Computed properties of AlIn5P6 (P31m)

AlIn5P6 was modelled from InP (F-43m) by relaxing it anew from the wurtzite structure, then replacing 16.7% of the In by Al in an ordered pattern.

Method
The geometry is from PBE (VASP, 450 eV cutoff) under symmetry constraints. Values from the machine-learned potential PET-OMAD-S follow a separate relaxation.

Computing times, on virtual CPUs of a shared server
Method | k-points | One run
PBE (VASP) | 4×4×4 | 3.2 min on 1 CPU
PET-OMAD-S | n/a | under 1 s on 1 CPU
One run is the wall time to compute the 12-atom cell from scratch, at fixed geometry with those k-points, plus any analysis of its bands, orbitals and charges, which differs between methods.

The formation energy's elemental references include orthorhombic P.

Properties
Band gap (eV): PBE gives 0.87
Formation energy (eV/atom): PBE gives −0.292, PET-OMAD-S gives −0.259
Volume per atom (Å³): PBE gives 25.37, PET-OMAD-S gives 24.49
Bulk modulus (GPa): PET-OMAD-S gives 67
Harmonic-mean electron mass (m_e): PBE gives 0.076
Harmonic-mean hole mass (m_e): PBE gives 0.19

In PBE the gap is direct in this ordered cell; the valence edge is mainly P p; the conduction edge is mainly P s and In s. The tight-binding model GFN1-xTB has no result, as it failed a test of convergence.

Stability
At 0 K, PET-OMAD-S finds no imaginary vibration in a supercell of 24 atoms. Its PBE energy of mixing from InP and AlP in the P63mc structure is +4 meV/atom.

Structure
Trigonal, P31m (No. 157), with a = 7.185 Å, c = 6.810 Å
P 1a (0, 0, 0.851), 2b (1/3, 2/3, 0.879), 3c (0, 0.6856, 0.380)
Al 1a (0, 0, 0.499)
In 2b (1/3, 2/3, 0.500), 3c (0, 0.6730, 0.001)

Al has 4 P at 2.40 Å; In has 4 P at 2.56 to 2.60 Å.